Relaxed structures: GeSiC2

Films of GeSiC2 with (100) faces were cut to different thicknesses. Each has the bulk's composition, and bare surfaces. Indices refer to the conventional cell of the ordered crystal (Ama2). The in-plane lattice was held at the bulk's, and all atoms relaxed.

GeSiC2 (Ama2), relaxed in r2SCAN:
{"group": "Ama2", "cell": {"a": 2.661, "b": 10.119, "c": 8.426}, "sites": [["C", "4b", 0.25, 0.3367, 0.9007], ["C", "4b", 0.25, 0.4654, 0.8264], ["Ge", "4b", 0.25, 0.3198, 0.4017], ["Si", "4b", 0.25, 0.3958, 0.1212]]}

GeSiC2 (Ama2), relaxed in PBEsol:
{"group": "Ama2", "cell": {"a": 2.643, "b": 10.003, "c": 8.386}, "sites": [["C", "4b", 0.25, 0.3351, 0.8991], ["C", "4b", 0.25, 0.4649, 0.825], ["Ge", "4b", 0.25, 0.3252, 0.4051], ["Si", "4b", 0.25, 0.3944, 0.1208]]}

The (100) surface of GeSiC2 (Ama2), 5.3 Å film, relaxed in r2SCAN:
16
Lattice="6.5882 -0.0147 0 -1.1857 6.4807 0 0 0 16.9639" pbc="T T F"
Ge 1.402 5.876 5.933
C 3.867 2.59 6.324
C 4.052 3.723 6.875
Si 2.41 1.637 7.085
Si 1.016 3.492 7.536
C 2.191 5.17 7.609
Ge 5.538 2.258 7.698
C 3.518 4.615 7.823
C 3.917 4.282 9.141
Ge 1.238 5.851 9.266
Si 3.256 1.62 9.428
C 4.698 3.075 9.355
Si 1.183 2.663 9.879
C 2.943 4.649 10.088
C 1.861 4.266 10.64
Ge 5.534 2.424 11.031

The (100) surface of GeSiC2 (Ama2), 5.3 Å film, relaxed in PBEsol:
16
Lattice="6.5289 0.0032 0 -1.1575 6.4255 0 0 0 16.9639" pbc="T T F"
Ge 1.292 5.799 5.946
C 3.869 2.519 6.396
C 4.044 3.688 6.89
Si 2.363 1.636 7.149
Si 0.986 3.543 7.441
C 2.251 5.198 7.577
Ge 5.523 2.178 7.789
C 3.539 4.622 7.81
C 3.919 4.304 9.154
Ge 1.162 5.822 9.175
C 4.715 3.139 9.387
Si 3.311 1.6 9.522
Si 1.19 2.617 9.815
C 2.91 4.635 10.074
C 1.791 4.256 10.568
Ge 5.477 2.303 11.018

The (100) surface of GeSiC2 (Ama2), 7.9 Å film, relaxed in r2SCAN:
24
Lattice="6.5882 -0.0147 0 -1.1857 6.4807 0 0 0 19.6064" pbc="T T F"
C 4.317 2.852 6.027
Ge 0.905 5.833 6.325
Si 2.774 1.787 6.386
C 4.154 3.81 6.868
Si 1.282 3.141 7.515
Ge 5.586 1.972 7.566
C 2.145 4.88 7.559
C 3.524 4.504 7.9
Ge 0.957 5.922 8.921
Si 2.838 1.767 9.084
C 4.571 2.722 9.186
C 3.907 4.044 9.204
C 3.285 4.564 10.403
C 1.866 4.982 10.42
Si 1.234 3.107 10.522
Ge 5.658 1.995 10.686
C 3.806 4.268 11.707
C 4.421 2.978 12.047
Ge 0.947 5.848 12.04
Si 2.863 1.82 12.091
C 3.011 4.766 12.738
Si 1.265 3.048 13.22
Ge 5.579 1.928 13.282
C 2.039 4.755 13.58

The (100) surface of GeSiC2 (Ama2), 7.9 Å film, relaxed in PBEsol:
24
Lattice="6.5289 0.0032 0 -1.1575 6.4255 0 0 0 19.6064" pbc="T T F"
C 4.339 2.798 6.045
Ge 0.878 5.696 6.322
Si 2.925 1.624 6.583
C 4.165 3.786 6.872
Ge 5.536 1.927 7.613
C 2.133 4.779 7.551
Si 1.345 3.017 7.682
C 3.516 4.471 7.888
Ge 0.899 5.916 8.907
Si 2.935 1.747 9.232
C 4.595 2.763 9.234
C 3.938 4.078 9.223
Si 1.197 3.199 10.374
C 3.313 4.6 10.383
C 1.902 5.013 10.373
Ge 5.662 1.936 10.699
C 3.774 4.255 11.718
Si 2.729 1.86 11.925
Ge 0.913 5.79 11.993
C 4.324 2.949 12.056
C 2.985 4.771 12.734
Si 1.078 3.167 13.023
Ge 5.449 1.877 13.285
C 1.983 4.767 13.561

The (100) surface of GeSiC2 (Ama2), 10.6 Å film, relaxed in r2SCAN:
32
Lattice="6.5882 -0.0147 0 -1.1857 6.4807 0 0 0 22.249" pbc="T T F"
C 3.962 3.163 5.937
Ge 4.244 0.158 6.035
Si 2.444 1.987 6.07
C 4.154 3.966 6.905
Ge 5.28 2.076 7.342
Si 0.912 3.093 7.544
C 2.911 5.741 7.784
C 3.706 4.64 8.067
Si 2.476 1.61 8.728
Ge 1.188 5.566 8.651
C 4.239 2.435 9.019
C 3.749 3.792 9.244
Si 1.001 2.751 10.309
C 1.678 4.655 10.351
Ge 5.309 1.501 10.464
C 3.05 4.165 10.479
C 3.557 3.742 11.77
Ge 0.533 5.491 11.785
Si 2.53 1.474 11.94
C 4.282 2.479 11.898
C 3.065 4.363 13.005
C 1.642 4.605 13.23
Si 1.145 2.723 13.521
Ge 5.266 2.158 13.598
C 3.907 4.472 14.182
C 5.132 3.885 14.465
Si 2.882 1.448 14.705
Ge 1.104 5.565 14.907
C 3.164 4.793 15.344
Si 1.521 2.759 16.179
Ge -0.599 4.204 16.214
C 2.409 4.462 16.312

The (100) surface of GeSiC2 (Ama2), 10.6 Å film, relaxed in PBEsol:
32
Lattice="6.5289 0.0032 0 -1.1575 6.4255 0 0 0 22.249" pbc="T T F"
C 3.941 3.14 5.944
Ge 4.191 0.159 6.038
Si 2.419 1.983 6.073
C 4.145 3.953 6.913
Ge 5.261 2.057 7.352
Si 0.928 3.093 7.591
C 2.885 5.725 7.801
C 3.684 4.621 8.076
Si 2.483 1.595 8.749
Ge 1.146 5.527 8.658
C 4.228 2.423 9.027
C 3.721 3.771 9.248
Si 0.991 2.741 10.325
C 1.657 4.634 10.36
Ge 5.288 1.463 10.46
C 3.023 4.139 10.481
C 3.536 3.71 11.768
Ge 0.499 5.464 11.789
Si 2.521 1.463 11.924
C 4.265 2.455 11.889
C 3.049 4.333 13.001
C 1.633 4.591 13.222
Si 1.128 2.727 13.5
Ge 5.235 2.11 13.591
C 3.893 4.447 14.173
C 5.121 3.857 14.448
Si 2.879 1.463 14.658
Ge 1.089 5.543 14.897
C 3.153 4.781 15.336
Si 1.521 2.733 16.176
Ge -0.588 4.152 16.211
C 2.389 4.436 16.305

The (100) surface of GeSiC2 (Ama2), 13.2 Å film, relaxed in r2SCAN:
40
Lattice="6.5882 -0.0147 0 -1.1857 6.4807 0 0 0 24.8916" pbc="T T F"
C 3.982 3.26 5.902
Ge 4.335 0.225 6.004
Si 2.535 2.026 6.075
C 4.215 4.041 6.879
Ge 5.33 2.156 7.279
Si 0.977 3.153 7.469
C 3.024 5.831 7.771
C 3.81 4.721 8.058
Ge 1.294 5.617 8.596
Si 2.512 1.668 8.761
C 4.278 2.496 8.945
C 3.864 3.87 9.237
Ge 5.365 1.565 10.347
Si 1.036 2.847 10.331
C 1.809 4.692 10.278
C 3.178 4.235 10.495
Ge 0.614 5.582 11.612
Si 2.63 1.462 11.832
C 4.308 2.443 11.812
C 3.617 3.742 11.809
Si 0.971 2.849 13.059
C 3.039 4.225 13.083
C 1.638 4.673 13.08
Ge 5.384 1.596 13.279
C 3.603 3.88 14.397
Ge 0.587 5.558 14.545
Si 2.617 1.525 14.561
C 4.296 2.614 14.614
C 3.121 4.491 15.655
C 1.696 4.654 15.947
Si 1.195 2.769 16.131
Ge 5.298 2.272 16.296
C 3.969 4.588 16.834
C 5.201 4.013 17.121
Si 2.929 1.522 17.423
Ge 1.174 5.629 17.613
C 3.227 4.866 18.012
Si 1.543 2.855 18.817
Ge -0.549 4.306 18.887
C 2.5 4.499 18.989

The (100) surface of GeSiC2 (Ama2), 13.2 Å film, relaxed in PBEsol:
40
Lattice="6.5289 0.0032 0 -1.1575 6.4255 0 0 0 24.8916" pbc="T T F"
C 3.954 3.243 5.924
Ge 4.294 0.229 6.023
Si 2.504 2.02 6.096
C 4.211 4.032 6.9
Ge 5.315 2.144 7.304
Si 0.992 3.165 7.538
C 3.022 5.83 7.811
C 3.803 4.707 8.083
Ge 1.274 5.585 8.612
Si 2.523 1.655 8.784
C 4.27 2.487 8.964
C 3.848 3.852 9.254
Si 1.02 2.827 10.344
C 1.791 4.664 10.293
Ge 5.336 1.507 10.355
C 3.155 4.209 10.506
Ge 0.559 5.535 11.614
Si 2.605 1.444 11.816
C 4.282 2.417 11.816
C 3.59 3.708 11.812
Si 0.958 2.82 13.076
C 3.01 4.192 13.079
C 1.617 4.644 13.076
Ge 5.347 1.534 13.277
C 3.581 3.853 14.386
Si 2.601 1.506 14.547
Ge 0.534 5.519 14.537
C 4.271 2.591 14.599
C 3.107 4.472 15.638
C 1.689 4.644 15.927
Si 1.181 2.777 16.108
Ge 5.27 2.246 16.28
C 3.956 4.579 16.809
C 5.2 4.01 17.081
Si 2.938 1.539 17.353
Ge 1.165 5.611 17.587
C 3.219 4.86 17.992
Si 1.543 2.824 18.795
Ge -0.538 4.267 18.868
C 2.488 4.468 18.968
